Tetragonal Na4CuTl3 from first principles

Na4CuTl3 was built from Na4AgTl3 (P-4m2; itself made from NaTl by substitution) by replacing Ag by Cu.

Method
We optimised the atoms and lattice with plane-wave PBE in VASP, keeping the symmetry. For comparison we relaxed it with the machine-learned potential PET-OMAD-S.

Computing times, on virtual CPUs of a shared server
Method | k-points | One run
PBE (VASP) | 7×7×5 | 4.7 min on 1 CPU
PET-OMAD-S | n/a | under 1 s on 1 CPU
One run is the wall time to compute the 8-atom cell from scratch, at fixed geometry with those k-points, plus any analysis of its bands, orbitals and charges, which differs between methods.

The density of states is a broadened average over interpolated bands, and can be 20% or more from the value at the Fermi level itself.

Structure
The crystal is tetragonal (P-4m2). Its primitive cell in POSCAR format:
Na4CuTl3
1.0
5.1077 0 0
0 5.1077 0
0 0 7.7716
Na Cu Tl
4 1 3
Direct
0 0 0
0.5 0 0.2704
0.5 0.5 0.5
0 0.5 0.7296
0 0 0.5
0.5 0 0.7256
0.5 0.5 0
0 0.5 0.2744

Properties
Formation energy (eV/atom): PBE gives −0.018, PET-OMAD-S gives −0.007
Volume per atom (Å³): PBE gives 25.34, PET-OMAD-S gives 23.29
Bulk modulus (GPa): PET-OMAD-S gives 25
Density of states at E_F (states/eV per atom): PBE gives 0.39
Highest phonon at Γ (cm⁻¹): PET-OMAD-S gives 200

It has no band gap in PBE.

Stability
At 0 K, local-orbital PBEsol in the program SIESTA finds no imaginary vibration at the zone centre.